Relaxed structures: BaCoTaO5

One point defect at a time was put into BaCoTaO5: Co vacancy; Ba vacancy; H interstitial. The perfect cell has 32 atoms. Its lattice was held, and the atoms relaxed.

BaCoTaO5 (C2/c), spin-polarized, relaxed in r2SCAN+rVV10:
{"group": "C2/c", "cell": {"a": 6.787, "b": 9.563, "c": 7.484, "beta": 110.84}, "sites": [["Ba", "4e", 0, 0.3315, 0.75], ["Co", "4e", 0, 0.3167, 0.25], ["O", "4e", 0, 0.0571, 0.75], ["O", "8f", 0.0824, 0.1935, 0.0959], ["O", "8f", 0.1966, 0.4374, 0.4166], ["Ta", "4a", 0, 0, 0]]}

A neutral Co vacancy in BaCoTaO5 (C2/c), 32-atom cell, spin-polarized, relaxed in HSE06:
31
Lattice="-6.9554 0 0.02 0.5775 -4.7806 6.9469 0.5775 4.7806 6.9469" pbc="T T T"
O -0.934 -0.493 1.622
O -3.346 -0.739 2.813
O -1.771 1.903 2.803
Ta -1.315 0.024 3.468
O -6.555 0.392 3.818
O -1.176 -1.884 4.137
Co -2.175 -2.929 5.218
Ba -5.653 -1.55 5.228
O -2.175 0.5 5.218
Ba -2.175 3.177 5.218
O -1.195 -4.013 6.202
O -3.175 -1.884 6.298
O 0.141 3.064 6.256
O -4.751 0.392 6.637
Ta 0.57 4.692 6.885
Ta -3.035 0.024 6.967
O -1.004 -0.739 7.623
O -2.579 1.903 7.632
O -6.079 -2.863 7.727
O -4.627 4.123 7.674
Ba 0.038 1.585 8.362
Co -0.144 -1.81 8.694
Co -3.629 2.971 8.688
O -3.417 -0.493 8.814
Ba -3.811 -3.196 9.02
O -6.101 -0.657 9.728
O -4.65 1.918 9.675
Ta -4.343 -0.089 10.497
O -3.914 -1.716 11.127
O -2.578 0.768 11.18
O -5.075 0.621 12.174

A neutral Co vacancy in BaCoTaO5 (C2/c), 32-atom cell, spin-polarized, relaxed in PBEsol:
31
Lattice="-6.9721 0 0.0202 0.5789 -4.7264 6.9412 0.5789 4.7264 6.9412" pbc="T T T"
O -0.931 -0.513 1.612
O -3.326 -0.689 2.824
O -1.815 1.888 2.799
Ta -1.339 0.03 3.452
O -6.569 0.41 3.785
O -1.162 -1.87 4.133
Co -2.18 -2.898 5.213
Ba -5.666 -1.493 5.224
O -2.18 0.489 5.213
Ba -2.18 3.138 5.213
O -1.198 -4.005 6.207
O 0.148 2.993 6.219
O -3.198 -1.87 6.293
O -4.764 0.41 6.662
Ta 0.555 4.641 6.864
Ta -3.022 0.03 6.975
O -1.035 -0.689 7.603
O -2.545 1.888 7.628
O -6.109 -2.833 7.697
O -4.648 4.071 7.662
Ba 0.085 1.562 8.34
Co -0.159 -1.778 8.689
Co -3.623 2.948 8.679
O -3.43 -0.513 8.815
Ba -3.867 -3.165 9.028
O -6.106 -0.655 9.726
O -4.645 1.894 9.691
Ta -4.337 -0.086 10.504
O -3.93 -1.734 11.149
O -2.584 0.721 11.161
O -5.088 0.642 12.165

A neutral Co vacancy in BaCoTaO5 (C2/c), 32-atom cell, spin-polarized, relaxed in r2SCAN:
31
Lattice="-6.8644 0 -0.0411 0.6311 -4.7934 6.9986 0.6311 4.7934 6.9986" pbc="T T T"
O -0.924 -0.502 1.615
O -1.744 1.9 2.808
O -3.288 -0.734 2.85
Ta -1.281 0.024 3.467
O -6.411 0.403 3.726
O -1.111 -1.884 4.147
Co -2.101 -2.941 5.234
Ba -5.533 -1.519 5.213
O -2.101 0.498 5.234
Ba -2.101 3.187 5.234
O -1.144 -4.037 6.262
O -3.09 -1.884 6.32
O 0.219 3.067 6.287
O -4.655 0.403 6.7
Ta 0.624 4.704 6.929
Ta -2.921 0.024 7
O -0.913 -0.734 7.617
O -5.929 -2.879 7.71
O -2.458 1.9 7.66
O -4.475 4.128 7.665
Ba 0.124 1.581 8.42
Co -0.076 -1.808 8.742
Co -3.495 2.986 8.724
O -3.278 -0.502 8.852
Ba -3.695 -3.213 9.046
O -4.506 1.914 9.714
O -5.961 -0.665 9.76
Ta -4.194 -0.089 10.537
O -3.79 -1.726 11.178
O -2.427 0.757 11.203
O -4.902 0.649 12.212

A neutral Ba vacancy in BaCoTaO5 (C2/c), 32-atom cell, spin-polarized, relaxed in HSE06:
31
Lattice="-6.9554 0 0.02 0.5775 -4.7806 6.9469 0.5775 4.7806 6.9469" pbc="T T T"
O -0.693 -0.524 1.742
O -3.18 -0.751 2.655
O -1.737 1.834 2.848
Ta -1.211 -0.02 3.541
O -1.141 -1.898 4.092
O -6.519 0.668 4.089
Co -2.175 -2.852 5.218
O -2.175 0.432 5.218
Co -5.653 1.85 5.228
Ba -2.175 3.136 5.218
O -1.252 -4.15 6.323
O -3.21 -1.898 6.343
O 0.267 2.981 6.255
O -4.787 0.668 6.366
Ta 0.478 -4.666 6.892
Ta -3.139 -0.02 6.895
O -2.614 1.834 7.587
O -4.56 4.116 7.629
O -6.089 -2.948 7.781
O -1.17 -0.751 7.78
Co -3.632 2.996 8.647
Ba -3.608 -3.166 8.723
Co -0.141 -1.785 8.735
O -3.657 -0.524 8.693
Ba -0.164 1.614 8.659
O -4.639 1.833 9.621
O 0.787 -0.664 9.753
Ta -4.251 0.115 10.49
O -4.04 -1.8 11.127
O -2.52 0.631 11.059
O -5.075 0.537 12.174

A neutral Ba vacancy in BaCoTaO5 (C2/c), 32-atom cell, spin-polarized, relaxed in PBEsol:
31
Lattice="-6.9721 0 0.0202 0.5789 -4.7264 6.9412 0.5789 4.7264 6.9412" pbc="T T T"
O -0.668 -0.53 1.742
O -3.17 -0.639 2.699
O -1.779 1.847 2.82
Ta -1.329 -0.05 3.511
O -1.198 -1.901 4.108
O -6.616 0.697 4.108
Co -2.18 -2.96 5.213
O -2.18 0.459 5.213
Co -5.666 1.77 5.224
Ba -2.18 3.09 5.213
O 0.274 2.892 6.246
O -1.236 -4.133 6.307
O -3.163 -1.901 6.319
O -4.717 0.697 6.339
Ta 0.569 -4.642 6.912
Ta -3.032 -0.05 6.916
O -2.581 1.847 7.607
O -4.578 4.113 7.58
O -1.19 -0.639 7.728
O -6.12 -2.89 7.762
Ba -0.131 1.597 8.638
Co -3.604 2.979 8.645
Ba -3.651 -3.129 8.73
Co -0.178 -1.748 8.723
O -3.693 -0.53 8.685
O -4.634 1.836 9.626
O 0.796 -0.613 9.788
Ta -4.351 0.085 10.456
O -4.056 -1.834 11.122
O -2.546 0.594 11.061
O -5.088 0.556 12.165

A neutral Ba vacancy in BaCoTaO5 (C2/c), 32-atom cell, spin-polarized, relaxed in r2SCAN:
31
Lattice="-6.8644 0 -0.0411 0.6311 -4.7934 6.9986 0.6311 4.7934 6.9986" pbc="T T T"
O -0.638 -0.526 1.752
O -3.102 -0.733 2.668
O -1.69 1.849 2.85
Ta -1.177 -0.046 3.559
O -6.369 0.671 4.023
O -1.094 -1.888 4.139
Co -2.101 -2.958 5.234
O -2.101 0.465 5.234
Co -5.533 1.823 5.213
Ba -2.101 3.148 5.234
O -3.108 -1.888 6.328
O 0.328 2.998 6.304
O -1.218 -4.17 6.406
O -4.698 0.671 6.403
Ta -3.025 -0.046 6.909
Ta 0.564 -4.692 6.957
O -2.512 1.849 7.617
O -4.407 4.149 7.598
O -5.942 -2.941 7.766
O -1.1 -0.733 7.799
O -3.563 -0.526 8.715
Ba -0.095 1.606 8.711
Co -3.496 3.012 8.673
Ba -3.476 -3.188 8.755
Co -0.074 -1.781 8.793
O -4.493 1.853 9.658
O 0.837 -0.645 9.868
Ta -4.134 0.101 10.509
O -2.353 0.624 11.06
O -3.899 -1.796 11.162
O -4.902 0.565 12.212

A neutral H interstitial in BaCoTaO5 (C2/c), 32-atom cell, spin-polarized, relaxed in HSE06:
33
Lattice="-6.9554 0 0.02 0.5775 -4.7806 6.9469 0.5775 4.7806 6.9469" pbc="T T T"
Ta -0.081 0 0.034
O -0.758 -0.51 1.81
O -3.374 -0.578 2.914
O -1.751 1.819 2.864
H -6.199 0.547 3.121
Ta -1.657 -0.074 3.497
O -6.544 0.541 4.016
O -1.187 -1.868 4.146
Co -2.282 -2.999 5.198
Ba -2.147 3.168 5.218
O -2.021 0.536 5.293
Co -5.625 1.846 5.274
Ba -5.759 -1.642 5.362
O -3.202 -1.821 6.264
O -4.654 0.558 6.347
O -1.227 -4.115 6.353
O 0.217 2.977 6.371
Ta -2.95 0.066 6.989
O -1.07 -0.64 7.66
O -2.603 1.882 7.664
O -4.575 4.189 7.661
O -6.038 -2.943 7.769
Ba -3.492 -3.101 8.552
Co -0.181 -1.795 8.729
O -3.63 -0.494 8.714
Ba -0.176 1.615 8.729
Co -3.771 2.977 8.708
O -4.671 1.858 9.823
O 0.781 -0.6 9.871
Ta -4.396 -0.066 10.481
O -3.96 -1.84 11.046
O -2.51 0.601 11.061
O -5.021 0.518 12.253

A neutral H interstitial in BaCoTaO5 (C2/c), 32-atom cell, spin-polarized, relaxed in PBEsol:
33
Lattice="-6.9721 0 0.0202 0.5789 -4.7264 6.9412 0.5789 4.7264 6.9412" pbc="T T T"
Ta -0.027 0.012 0.06
O -0.778 -0.516 1.808
O -1.78 1.798 2.86
O -3.4 -0.59 2.95
H -6.247 0.762 3.132
Ta -1.673 -0.083 3.497
O -6.559 0.621 4.047
O -1.148 -1.877 4.136
Co -2.208 -2.985 5.209
Ba -2.136 3.132 5.199
Ba -5.709 -1.614 5.279
O -2.016 0.531 5.297
Co -5.596 1.834 5.314
O -3.242 -1.809 6.224
O -4.674 0.601 6.3
O 0.247 2.885 6.332
O -1.248 -4.087 6.386
Ta -2.904 0.019 6.992
O -2.599 1.867 7.649
O -4.626 4.142 7.649
O -6.033 -2.882 7.742
O -1.166 -0.658 7.688
Ba -3.448 -3.104 8.482
O -3.726 -0.517 8.676
Ba -0.161 1.577 8.714
Co -3.726 2.92 8.703
Co -0.137 -1.776 8.767
O -4.726 1.836 9.817
O 0.752 -0.607 9.896
Ta -4.382 -0.034 10.467
O -4.008 -1.88 11.059
O -2.577 0.579 11.058
O -5.088 0.511 12.227

A neutral H interstitial in BaCoTaO5 (C2/c), 32-atom cell, spin-polarized, relaxed in r2SCAN:
33
Lattice="-6.8644 0 -0.0411 0.6311 -4.7934 6.9986 0.6311 4.7934 6.9986" pbc="T T T"
Ta -0.064 0.004 0.042
O -0.771 -0.518 1.802
O -1.711 1.821 2.886
O -3.371 -0.55 2.969
H -5.945 0.46 3.133
Ta -1.625 -0.07 3.507
O -6.397 0.559 3.977
O -1.144 -1.872 4.132
Co -2.21 -3.023 5.19
Co -5.484 1.849 5.249
Ba -2.07 3.188 5.232
O -1.909 0.546 5.321
Ba -5.681 -1.633 5.374
O -3.119 -1.806 6.244
O -4.566 0.599 6.344
O -1.18 -4.121 6.397
O 0.3 2.977 6.394
Ta -2.839 0.064 7.006
O -1.004 -0.658 7.695
O -2.505 1.881 7.692
O -4.439 4.204 7.661
O -5.899 -2.954 7.764
Ba -3.325 -3.113 8.524
O -3.573 -0.501 8.713
Co -0.08 -1.79 8.824
Ba -0.087 1.606 8.772
Co -3.629 2.995 8.754
O -4.534 1.857 9.876
O 0.799 -0.595 10.011
Ta -4.249 -0.048 10.51
O -3.833 -1.857 11.074
O -2.355 0.587 11.051
O -4.825 0.528 12.301

A neutral H interstitial in BaCoTaO5 (C2/c), 32-atom cell, spin-polarized, relaxed in r2SCAN+rVV10:
33
Lattice="-6.7868 0 -0.0729 0.6564 -4.7815 7.0023 0.6564 4.7815 7.0023" pbc="T T T"
Ta -0.058 0.002 0.04
O -0.812 -0.524 1.773
O -1.691 1.826 2.909
O -3.368 -0.52 3.002
H -5.724 0.299 3.143
Ta -1.595 -0.061 3.497
O -6.28 0.54 3.892
O -1.116 -1.872 4.097
Co -2.164 -3.019 5.159
Co -5.411 1.838 5.18
Ba -2.049 3.187 5.247
O -1.799 0.548 5.329
Ba -5.643 -1.613 5.396
O -3.071 -1.793 6.207
O -4.484 0.621 6.299
O -1.15 -4.095 6.382
O 0.326 2.974 6.375
Ta -2.769 0.06 6.983
O -5.808 -2.945 7.748
O -0.965 -0.677 7.703
O -2.44 1.877 7.693
O -4.351 4.192 7.651
Ba -3.234 -3.094 8.496
O -3.556 -0.492 8.671
Ba -0.027 1.596 8.749
Co -3.527 2.997 8.763
Co -0.014 -1.776 8.871
O -4.447 1.872 9.88
O 0.795 -0.581 10.071
Ta -4.141 -0.029 10.492
O -3.735 -1.849 11.029
O -2.255 0.579 10.991
O -4.68 0.545 12.292
